Relaxed structures: CaCd2

In CaCd2, every Cd atom was replaced by Li or Al. Each began in the structure of CaCd2, and the atoms and the lattice relaxed within its symmetry.

CaAl2 (I4/mmm), held on the lattice of CaCd2, relaxed in PBEsol (GPAW):
{"group": "I4/mmm", "cell": {"a": 3.62, "c": 11.153}, "sites": [["Al", "4e", 0, 0, 0.1954], ["Ca", "2b", 0, 0, 0.5]]}
